Relaxed structures: Nb2WMoC4

In Nb2WMoC4, every Mo atom was replaced by Ti, V or Ta. Each began in the structure of Nb2WMoC4, and the atoms and the lattice relaxed within its symmetry.

Nb2WMoC4 (Cm), relaxed in PBEsol (our DFT code):
{"group": "Cm", "cell": {"a": 7.606, "b": 2.957, "c": 7.695, "beta": 95.98}, "sites": [["C", "2a", 0.2073, 0.5, 0.9485], ["C", "2a", 0.2074, 0, 0.4663], ["C", "2a", 0.4568, 0.5, 0.7033], ["C", "2a", 0.4608, 0, 0.2144], ["Mo", "2a", 0.0022, 0.5, 0.5027], ["Nb", "2a", 0.2533, 0.5, 0.2545], ["Nb", "2a", 0.4982, 0.5, 0.9971], ["W", "2a", 0.2473, 0, 0.7464]]}

Nb2WMoC4 (Cm), relaxed in SOGGA11 (VASP):
{"group": "Cm", "cell": {"a": 7.62, "b": 2.984, "c": 7.728, "beta": 95.41}, "sites": [["C", "2a", 0.2067, 0.5, 0.949], ["C", "2a", 0.2077, 0, 0.4658], ["C", "2a", 0.4571, 0.5, 0.7032], ["C", "2a", 0.4607, 0, 0.2143], ["Mo", "2a", 0.0026, 0.5, 0.5025], ["Nb", "2a", 0.2541, 0.5, 0.2554], ["Nb", "2a", 0.4975, 0.5, 0.9968], ["W", "2a", 0.2469, 0, 0.7462]]}

Nb2WMoC4 (Cm), relaxed in rev-vdW-DF2 (VASP):
{"group": "Cm", "cell": {"a": 7.665, "b": 2.979, "c": 7.759, "beta": 96.03}, "sites": [["C", "2a", 0.2071, 0, 0.4671], ["C", "2a", 0.2072, 0.5, 0.9476], ["C", "2a", 0.4567, 0.5, 0.7025], ["C", "2a", 0.4612, 0, 0.2152], ["Mo", "2a", 0.0022, 0.5, 0.5031], ["Nb", "2a", 0.2535, 0.5, 0.2551], ["Nb", "2a", 0.4981, 0.5, 0.9966], ["W", "2a", 0.2473, 0, 0.7461]]}

Nb2WMoC4 (Cm), relaxed in r2SCAN+SOC (our DFT code):
{"group": "Cm", "cell": {"a": 7.635, "b": 2.98, "c": 7.747, "beta": 95.7}, "sites": [["C", "2a", 0.2068, 0.5, 0.948], ["C", "2a", 0.2077, 0, 0.467], ["C", "2a", 0.4569, 0.5, 0.7033], ["C", "2a", 0.4609, 0, 0.2142], ["Mo", "2a", 0.0026, 0.5, 0.5034], ["Nb", "2a", 0.2544, 0.5, 0.2557], ["Nb", "2a", 0.4972, 0.5, 0.9956], ["W", "2a", 0.2469, 0, 0.7461]]}

Nb2WMoC4 (Cm), relaxed in HSE06 (our DFT code):
{"group": "Cm", "cell": {"a": 7.584, "b": 2.967, "c": 7.705, "beta": 95.63}, "sites": [["C", "2a", 0.2056, 0.5, 0.9483], ["C", "2a", 0.2078, 0, 0.467], ["C", "2a", 0.4573, 0.5, 0.7025], ["C", "2a", 0.4615, 0, 0.2145], ["Mo", "2a", 0.0024, 0.5, 0.503], ["Nb", "2a", 0.2553, 0.5, 0.2565], ["Nb", "2a", 0.4966, 0.5, 0.9953], ["W", "2a", 0.2468, 0, 0.7463]]}

Nb2WMoC4 (Cm), relaxed in HISS+SOC (our DFT code):
{"group": "Cm", "cell": {"a": 7.559, "b": 2.958, "c": 7.683, "beta": 95.48}, "sites": [["C", "2a", 0.2048, 0.5, 0.9486], ["C", "2a", 0.2081, 0, 0.4671], ["C", "2a", 0.4576, 0.5, 0.7021], ["C", "2a", 0.4619, 0, 0.2144], ["Mo", "2a", 0.0027, 0.5, 0.5034], ["Nb", "2a", 0.2565, 0.5, 0.2578], ["Nb", "2a", 0.4949, 0.5, 0.9933], ["W", "2a", 0.2468, 0, 0.7465]]}

Nb2WMoC4 (Cm), relaxed in BLYP (SIESTA):
{"group": "Cm", "cell": {"a": 7.752, "b": 3.031, "c": 7.859, "beta": 95.58}, "sites": [["C", "2a", 0.2073, 0.5, 0.9478], ["C", "2a", 0.2075, 0, 0.4668], ["C", "2a", 0.457, 0.5, 0.7038], ["C", "2a", 0.4603, 0, 0.2138], ["Mo", "2a", 0.0023, 0.5, 0.503], ["Nb", "2a", 0.2538, 0.5, 0.2553], ["Nb", "2a", 0.498, 0.5, 0.9966], ["W", "2a", 0.247, 0, 0.7462]]}

Nb2WTiC4 (Cm), relaxed in PBEsol (our DFT code):
{"group": "Cm", "cell": {"a": 7.585, "b": 2.979, "c": 7.722, "beta": 94.86}, "sites": [["C", "2a", 0.2101, 0.5, 0.9456], ["C", "2a", 0.212, 0, 0.4628], ["C", "2a", 0.4542, 0.5, 0.7108], ["C", "2a", 0.4556, 0, 0.2107], ["Nb", "2a", 0.2465, 0.5, 0.255], ["Nb", "2a", 0.4973, 0.5, 0.9976], ["Ti", "2a", 0.0074, 0.5, 0.5068], ["W", "2a", 0.2502, 0, 0.7441]]}

Nb2WTiC4 (Cm), relaxed in SOGGA11 (VASP):
{"group": "Cm", "cell": {"a": 7.601, "b": 3.014, "c": 7.802, "beta": 94.21}, "sites": [["C", "2a", 0.2105, 0.5, 0.9456], ["C", "2a", 0.2132, 0, 0.4614], ["C", "2a", 0.4538, 0.5, 0.7146], ["C", "2a", 0.4541, 0, 0.2074], ["Nb", "2a", 0.2469, 0.5, 0.254], ["Nb", "2a", 0.4975, 0.5, 0.9986], ["Ti", "2a", 0.0084, 0.5, 0.5071], ["W", "2a", 0.2489, 0, 0.7446]]}

Nb2WTiC4 (Cm), relaxed in r2SCAN+SOC (our DFT code):
{"group": "Cm", "cell": {"a": 7.603, "b": 3.003, "c": 7.795, "beta": 94.41}, "sites": [["C", "2a", 0.2101, 0.5, 0.9447], ["C", "2a", 0.2123, 0, 0.4626], ["C", "2a", 0.4539, 0.5, 0.7112], ["C", "2a", 0.4555, 0, 0.2099], ["Nb", "2a", 0.2453, 0.5, 0.2547], ["Nb", "2a", 0.4965, 0.5, 0.9967], ["Ti", "2a", 0.0098, 0.5, 0.5095], ["W", "2a", 0.2499, 0, 0.744]]}

Nb2WTiC4 (Cm), relaxed in HSE06 (our DFT code):
{"group": "Cm", "cell": {"a": 7.592, "b": 2.989, "c": 7.733, "beta": 94.13}, "sites": [["C", "2a", 0.2118, 0, 0.4603], ["C", "2a", 0.2135, 0.5, 0.9437], ["C", "2a", 0.4525, 0, 0.2099], ["C", "2a", 0.4526, 0.5, 0.7151], ["Nb", "2a", 0.0009, 0, 0.0021], ["Nb", "2a", 0.2448, 0.5, 0.2515], ["Ti", "2a", 0.0115, 0.5, 0.5097], ["W", "2a", 0.2458, 0, 0.7409]]}

Nb2WTiC4 (Cm), relaxed in HISS+SOC (our DFT code):
{"group": "Cm", "cell": {"a": 7.574, "b": 2.979, "c": 7.706, "beta": 93.9}, "sites": [["C", "2a", 0.2116, 0, 0.4609], ["C", "2a", 0.2136, 0.5, 0.9438], ["C", "2a", 0.4525, 0.5, 0.7155], ["C", "2a", 0.453, 0, 0.2096], ["Nb", "2a", 0.0017, 0, 0.0029], ["Nb", "2a", 0.2441, 0.5, 0.2504], ["Ti", "2a", 0.0121, 0.5, 0.5102], ["W", "2a", 0.2448, 0, 0.74]]}

Nb2WVC4 (Cm), relaxed in PBEsol (our DFT code):
{"group": "Cm", "cell": {"a": 7.532, "b": 2.945, "c": 7.626, "beta": 95.56}, "sites": [["C", "2a", 0.2045, 0, 0.465], ["C", "2a", 0.2094, 0.5, 0.9474], ["C", "2a", 0.4556, 0.5, 0.6985], ["C", "2a", 0.4615, 0, 0.2178], ["Nb", "2a", 0.2518, 0.5, 0.2606], ["Nb", "2a", 0.498, 0.5, 0.9973], ["V", "2a", 0.0055, 0.5, 0.5059], ["W", "2a", 0.2472, 0, 0.7408]]}

Nb2WVC4 (Cm), relaxed in SOGGA11 (VASP):
{"group": "Cm", "cell": {"a": 7.561, "b": 2.981, "c": 7.7, "beta": 94.9}, "sites": [["C", "2a", 0.2077, 0, 0.4641], ["C", "2a", 0.209, 0.5, 0.9472], ["C", "2a", 0.4551, 0.5, 0.703], ["C", "2a", 0.46, 0, 0.2148], ["Nb", "2a", 0.2515, 0.5, 0.26], ["Nb", "2a", 0.4972, 0.5, 0.9973], ["V", "2a", 0.0063, 0.5, 0.5062], ["W", "2a", 0.2465, 0, 0.7409]]}

Nb2WVC4 (Cm), relaxed in r2SCAN+SOC (our DFT code):
{"group": "Cm", "cell": {"a": 7.567, "b": 2.967, "c": 7.678, "beta": 95.15}, "sites": [["C", "2a", 0.2049, 0, 0.4653], ["C", "2a", 0.2094, 0.5, 0.9468], ["C", "2a", 0.4554, 0.5, 0.6981], ["C", "2a", 0.4612, 0, 0.2174], ["Nb", "2a", 0.2509, 0.5, 0.2609], ["Nb", "2a", 0.4966, 0.5, 0.9961], ["V", "2a", 0.008, 0.5, 0.5084], ["W", "2a", 0.2469, 0, 0.7403]]}

Nb2WVC4 (Cm), relaxed in HSE06 (our DFT code):
{"group": "Cm", "cell": {"a": 7.555, "b": 2.946, "c": 7.615, "beta": 95.18}, "sites": [["C", "2a", 0.2013, 0, 0.4637], ["C", "2a", 0.2102, 0.5, 0.9485], ["C", "2a", 0.4555, 0.5, 0.6973], ["C", "2a", 0.4617, 0, 0.2182], ["Nb", "2a", 0.2504, 0.5, 0.2596], ["Nb", "2a", 0.4956, 0.5, 0.9962], ["V", "2a", 0.0115, 0.5, 0.5089], ["W", "2a", 0.2471, 0, 0.7409]]}

Nb2WVC4 (Cm), relaxed in HISS+SOC (our DFT code):
{"group": "Cm", "cell": {"a": 7.552, "b": 2.938, "c": 7.571, "beta": 94.91}, "sites": [["C", "2a", 0.1995, 0, 0.4635], ["C", "2a", 0.21, 0.5, 0.9491], ["C", "2a", 0.4563, 0.5, 0.6969], ["C", "2a", 0.4616, 0, 0.2185], ["Nb", "2a", 0.2492, 0.5, 0.2586], ["Nb", "2a", 0.4947, 0.5, 0.9953], ["V", "2a", 0.014, 0.5, 0.5099], ["W", "2a", 0.2482, 0, 0.7415]]}

Nb2WTaC4 (Cm), relaxed in PBEsol (our DFT code):
{"group": "Cm", "cell": {"a": 7.673, "b": 2.988, "c": 7.749, "beta": 95.52}, "sites": [["C", "2a", 0.2094, 0.5, 0.9479], ["C", "2a", 0.2125, 0, 0.4635], ["C", "2a", 0.4537, 0.5, 0.7104], ["C", "2a", 0.4571, 0, 0.2111], ["Nb", "2a", 0.2497, 0.5, 0.2501], ["Nb", "2a", 0.4975, 0.5, 0.9969], ["Ta", "2a", 0.0035, 0.5, 0.5039], ["W", "2a", 0.2498, 0, 0.7496]]}

Nb2WTaC4 (Cm), relaxed in SOGGA11 (VASP):
{"group": "Cm", "cell": {"a": 7.708, "b": 3.022, "c": 7.792, "beta": 94.89}, "sites": [["C", "2a", 0.2095, 0.5, 0.9488], ["C", "2a", 0.2128, 0, 0.4622], ["C", "2a", 0.4541, 0.5, 0.7117], ["C", "2a", 0.4562, 0, 0.2102], ["Nb", "2a", 0.2497, 0.5, 0.249], ["Nb", "2a", 0.4969, 0.5, 0.9968], ["Ta", "2a", 0.0044, 0.5, 0.5041], ["W", "2a", 0.2497, 0, 0.7505]]}

Nb2WTaC4 (Cm), relaxed in rev-vdW-DF2 (VASP):
{"group": "Cm", "cell": {"a": 7.733, "b": 3.011, "c": 7.814, "beta": 95.57}, "sites": [["C", "2a", 0.2093, 0.5, 0.9468], ["C", "2a", 0.2126, 0, 0.4643], ["C", "2a", 0.4534, 0.5, 0.7094], ["C", "2a", 0.4573, 0, 0.2123], ["Nb", "2a", 0.2496, 0.5, 0.2504], ["Nb", "2a", 0.4975, 0.5, 0.9964], ["Ta", "2a", 0.0037, 0.5, 0.5044], ["W", "2a", 0.2499, 0, 0.7493]]}

Nb2WTaC4 (Cm), relaxed in r2SCAN+SOC (our DFT code):
{"group": "Cm", "cell": {"a": 7.7, "b": 3.011, "c": 7.797, "beta": 95.21}, "sites": [["C", "2a", 0.2097, 0.5, 0.9474], ["C", "2a", 0.2127, 0, 0.4635], ["C", "2a", 0.4534, 0.5, 0.7099], ["C", "2a", 0.457, 0, 0.2119], ["Nb", "2a", 0.2498, 0.5, 0.2504], ["Nb", "2a", 0.4968, 0.5, 0.996], ["Ta", "2a", 0.0046, 0.5, 0.5052], ["W", "2a", 0.2493, 0, 0.7491]]}

Nb2WTaC4 (Cm), relaxed in HSE06 (our DFT code):
{"group": "Cm", "cell": {"a": 7.672, "b": 2.997, "c": 7.759, "beta": 95.17}, "sites": [["C", "2a", 0.2106, 0.5, 0.9481], ["C", "2a", 0.2131, 0, 0.4623], ["C", "2a", 0.4528, 0.5, 0.7106], ["C", "2a", 0.4565, 0, 0.2117], ["Nb", "2a", 0.2494, 0.5, 0.2494], ["Nb", "2a", 0.4964, 0.5, 0.9963], ["Ta", "2a", 0.006, 0.5, 0.5058], ["W", "2a", 0.2486, 0, 0.749]]}

Nb2WTaC4 (Cm), relaxed in HISS+SOC (our DFT code):
{"group": "Cm", "cell": {"a": 7.645, "b": 2.991, "c": 7.734, "beta": 95.0}, "sites": [["C", "2a", 0.2101, 0.5, 0.9482], ["C", "2a", 0.2134, 0, 0.4622], ["C", "2a", 0.4532, 0.5, 0.7102], ["C", "2a", 0.4566, 0, 0.2121], ["Nb", "2a", 0.2488, 0.5, 0.2489], ["Nb", "2a", 0.4962, 0.5, 0.9959], ["Ta", "2a", 0.0067, 0.5, 0.5068], ["W", "2a", 0.2484, 0, 0.749]]}

Nb2WTaC4 (Cm), relaxed in BLYP (SIESTA):
{"group": "Cm", "cell": {"a": 7.818, "b": 3.059, "c": 7.906, "beta": 95.1}, "sites": [["C", "2a", 0.2097, 0.5, 0.9474], ["C", "2a", 0.2121, 0, 0.4637], ["C", "2a", 0.4538, 0.5, 0.7096], ["C", "2a", 0.457, 0, 0.2121], ["Nb", "2a", 0.2496, 0.5, 0.2503], ["Nb", "2a", 0.4975, 0.5, 0.9965], ["Ta", "2a", 0.0035, 0.5, 0.504], ["W", "2a", 0.2501, 0, 0.7497]]}
